NaYCl2Br2 (R3m)

This crystal was derived from RbYCl2Br2 (R3m; itself made from BaCl2 by substitution) by replacing Rb by Na.

The geometry is from r2SCAN (VASP, 450 eV cutoff) under symmetry constraints. Single-point runs followed with the hybrid HSE06@PBE (GPAW). Values from PBEsol (VASP) and the machine-learned potential PET-OMat-S follow a separate relaxation.

Computing times, on virtual CPUs of a shared Intel Xeon server
Method | k-points | One run
r2SCAN (VASP) | 6×6×6 | not given
PBEsol (VASP) | 6×6×6 | not given
HSE06@PBE (GPAW) | 3×3×3 | 2.1 min on 2 CPUs
PET-OMat-S | n/a | under 1 s on 1 CPU
One run is the wall time to compute the 6-atom cell from scratch, at fixed geometry with those k-points, plus any analysis of its bands, orbitals and charges, which differs between methods.

A machine-learned potential finds that this structure, once disturbed, distorts and gains at least 59 meV per atom. The formation energy's elemental references include the Br2 molecule.

Trigonal, R3m (No. 160, hexagonal axes), with a = 4.986 Å, c = 23.286 Å
Cl 3a (0, 0, 0.1401), 3a (0, 0, 0.6134)
Br 3a (0, 0, 0.3814), 3a (0, 0, 0.8641)
Na 3a (0, 0, 0.9998)
Y 3a (0, 0, 0.5011)

Na has 4 Br at 3.09 to 3.16 and 4 Cl at 3.13 to 3.27 Å; Y has 4 Br at 2.79 to 2.96 and 4 Cl at 2.61 to 2.95 Å.

Band gap (eV): r2SCAN gives 4.33, HSE06@PBE gives 5.26, PBEsol gives 3.78
Formation energy (eV/atom): r2SCAN gives −2.196, PBEsol gives −1.965, PET-OMat-S gives −2.027
Volume per atom (Å³): r2SCAN gives 27.85, PBEsol gives 27.13, PET-OMat-S gives 28.70
Harmonic-mean electron mass (m_e): r2SCAN gives 1.704, PBEsol gives 1.571
Harmonic-mean hole mass (m_e): r2SCAN gives 1.00, PBEsol gives 0.92

In r2SCAN the gap is direct; the valence edge is mainly Cl p and Br p; the conduction edge is mainly Y d.

At 0 K, PET-OMat-S finds almost no stiffness against one strain.